Crystal record: RbPbGeO3F (P-6m2)

This crystal was modelled from CsPbCO3F (P-6m2) by replacing C by Ge, then replacing Cs by Rb.

How was it computed?
Structure relaxed by HSE06 in the program VASP. Also run on that structure: G0W0@r2SCAN (VASP). Relaxed separately: r2SCAN (VASP).

Computing times, on virtual CPUs of a shared AMD EPYC server
Method | k-points | One run
HSE06 (VASP) | 3×3×4 | 4.3 min on 12 CPUs
r2SCAN (VASP) | 5×5×6 | 3.8 min on 2 CPUs
mBJ (VASP) | 5×5×6 | 4 min on 1 CPU
TASK (VASP) | 5×5×6 | 6.1 min on 1 CPU
r2SCAN0 (VASP) | 3×3×3 | 2.4 min on 8 CPUs
G0W0@r2SCAN (VASP) | 3×3×4 | 39 min on 16 CPUs
One run is the wall time to compute the 7-atom cell from scratch, at fixed geometry with those k-points, plus any analysis of its bands, orbitals and charges, which differs between methods. Semilocal runs correct the energies, forces and stresses of HSE06 (VASP) for a coarse k-mesh, and a single run's time leaves them out.

A machine-learned potential finds that this structure, once disturbed, distorts and gains at least 48 meV per atom. The G0W0@r2SCAN k-mesh misses a band edge, which was reached by a step of 0.52 eV along the r2SCAN bands. Spin-orbit coupling is left out of the properties listed below, though the crystal holds Pb. The HSE06 k-mesh is coarse, which can put its gap about 0.05 eV off.

Where are the atoms?
The crystal is hexagonal (P-6m2). Its primitive cell in fractional coordinates:
a, b, c = 5.907, 5.907, 4.741 Å; α, β, γ = 90°, 90°, 120°
Ge 0.6667 0.3333 0.5
O 0.831 0.169 0.5
O 0.338 0.169 0.5
O 0.831 0.662 0.5
F 0.3333 0.6667 0
Rb 0 0 0
Pb 0.3333 0.6667 0.5

Rb has 6 O at 2.93 Å; Ge has 3 O at 1.68 Å.

What does the calculation predict?
Property | Method and value
Band gap (eV) | HSE06 gives 4.11, G0W0@r2SCAN gives 5.02, r2SCAN gives 3.28
Formation energy (eV/atom) | HSE06 gives −1.590, r2SCAN gives −1.715
Volume per atom (Å³) | HSE06 gives 20.46, r2SCAN gives 20.08
Harmonic-mean electron mass (m_e) | r2SCAN gives 0.925
Harmonic-mean hole mass (m_e) | r2SCAN gives 0.82

In HSE06 the gap is indirect; the valence edge is mainly O p, Pb s and F p.

What is known of its stability?
At 0 K, the machine-learned potential SevenNet-l3i5 finds it unstable, with imaginary vibration at the zone centre (down to 178i cm⁻¹).